Relaxed structures: BAs

Shear strain was applied to BAs between [110] and [001]. The strain is the decrease of the right angle between them, in hundredths of a radian. Only the atoms relaxed in the strained cells.

BAs (F-43m), +1.12% shear strain between [110] and [001], relaxed in PBEsol (VASP):
{"group": "Cm", "cell": {"a": 5.821, "b": 3.378, "c": 3.378, "beta": 124.84}, "sites": [["As", "2a", 0, 0, 0.9993], ["B", "2a", 0.25, 0.5, 0.2507]]}

BAs (F-43m), +1.12% shear strain between [110] and [001], relaxed in LDA (Quantum ESPRESSO):
{"group": "Cm", "cell": {"a": 5.784, "b": 3.357, "c": 3.357, "beta": 124.84}, "sites": [["As", "2a", 0.5, 0.5, 0.0007], ["B", "2a", 0.25, 0, 0.7493]]}

BAs (F-43m), +2.25% shear strain between [110] and [001], relaxed in PBEsol (VASP):
{"group": "Cm", "cell": {"a": 5.789, "b": 3.378, "c": 3.379, "beta": 124.4}, "sites": [["As", "2a", 0.0001, 0, 0.9985], ["B", "2a", 0.2499, 0.5, 0.2515]]}

BAs (F-43m), +2.25% shear strain between [110] and [001], relaxed in LDA (Quantum ESPRESSO):
{"group": "Cm", "cell": {"a": 5.754, "b": 3.357, "c": 3.358, "beta": 124.4}, "sites": [["As", "2a", 0.4999, 0.5, 0.0015], ["B", "2a", 0.2501, 0, 0.7485]]}

BAs (F-43m), +3.38% shear strain between [110] and [001], relaxed in PBEsol (VASP):
{"group": "Cm", "cell": {"a": 5.758, "b": 3.378, "c": 3.379, "beta": 123.97}, "sites": [["As", "2a", 0.0001, 0, 0.9978], ["B", "2a", 0.2499, 0.5, 0.2522]]}

BAs (F-43m), +3.38% shear strain between [110] and [001], relaxed in LDA (Quantum ESPRESSO):
{"group": "Cm", "cell": {"a": 5.723, "b": 3.357, "c": 3.358, "beta": 123.97}, "sites": [["As", "2a", 0.4999, 0.5, 0.0022], ["B", "2a", 0.2501, 0, 0.7478]]}
